Relaxed structures: NbMo3C2N2

A uniaxial stress strained NbMo3C2N2 along [11-20]. Positive strain is tensile. The atoms and the rest of the lattice relaxed, so that the only stress is the imposed one.

NbMo3C2N2 (P3m1), -1.6% uniaxial strain along [11-20], relaxed in PBEsol (Quantum ESPRESSO):
{"group": "Cm", "cell": {"a": 5.027, "b": 2.844, "c": 11.394, "beta": 90.01}, "sites": [["C", "2a", 0.1692, 0.5, 0.3793], ["C", "2a", 0.331, 0, 0.6316], ["Mo", "2a", 0.0002, 0, 0.9977], ["Mo", "2a", 0.4987, 0.5, 0.7505], ["Mo", "2a", 0.4998, 0.5, 0.5017], ["N", "2a", 0.169, 0.5, 0.1195], ["N", "2a", 0.3313, 0, 0.8712], ["Nb", "2a", 0.0008, 0, 0.2485]]}

NbMo3C2N2 (P3m1), -0.8% uniaxial strain along [11-20], relaxed in PBEsol (Quantum ESPRESSO):
{"group": "Cm", "cell": {"a": 5.016, "b": 2.867, "c": 11.377, "beta": 90.0}, "sites": [["C", "2a", 0.1679, 0.5, 0.3793], ["C", "2a", 0.3322, 0, 0.6315], ["Mo", "2a", 0.0001, 0, 0.9977], ["Mo", "2a", 0.4994, 0.5, 0.7505], ["Mo", "2a", 0.4999, 0.5, 0.5017], ["N", "2a", 0.1678, 0.5, 0.1195], ["N", "2a", 0.3323, 0, 0.8713], ["Nb", "2a", 0.0004, 0, 0.2485]]}

NbMo3C2N2 (P3m1), +0.8% uniaxial strain along [11-20], relaxed in PBEsol (Quantum ESPRESSO):
{"group": "Cm", "cell": {"a": 4.995, "b": 2.913, "c": 11.343, "beta": 90.0}, "sites": [["C", "2a", 0.1656, 0.5, 0.6314], ["C", "2a", 0.3345, 0, 0.3792], ["Mo", "2a", 0.0001, 0, 0.9977], ["Mo", "2a", 0.4994, 0.5, 0.7505], ["Mo", "2a", 0.4999, 0.5, 0.5017], ["N", "2a", 0.1657, 0.5, 0.8714], ["N", "2a", 0.3344, 0, 0.1196], ["Nb", "2a", 0.0004, 0, 0.2485]]}

NbMo3C2N2 (P3m1), +1.6% uniaxial strain along [11-20], relaxed in PBEsol (Quantum ESPRESSO):
{"group": "Cm", "cell": {"a": 4.986, "b": 2.936, "c": 11.326, "beta": 90.0}, "sites": [["C", "2a", 0.1645, 0.5, 0.6314], ["C", "2a", 0.3356, 0, 0.3792], ["Mo", "2a", 0.0002, 0, 0.9977], ["Mo", "2a", 0.4988, 0.5, 0.7505], ["Mo", "2a", 0.4999, 0.5, 0.5016], ["N", "2a", 0.1647, 0.5, 0.8714], ["N", "2a", 0.3355, 0, 0.1196], ["Nb", "2a", 0.0007, 0, 0.2485]]}

NbMo3C2N2 (P3m1), +1.6% uniaxial strain along [11-20], other dimensions held, relaxed in PBEsol (Quantum ESPRESSO):
{"group": "Cm", "cell": {"a": 5.005, "b": 2.936, "c": 11.359, "beta": 90.0}, "sites": [["C", "2a", 0.1649, 0.5, 0.6315], ["C", "2a", 0.3352, 0, 0.3793], ["Mo", "2a", 0.0002, 0, 0.9977], ["Mo", "2a", 0.499, 0.5, 0.7505], ["Mo", "2a", 0.4999, 0.5, 0.5016], ["N", "2a", 0.1651, 0.5, 0.8714], ["N", "2a", 0.335, 0, 0.1195], ["Nb", "2a", 0.0006, 0, 0.2485]]}
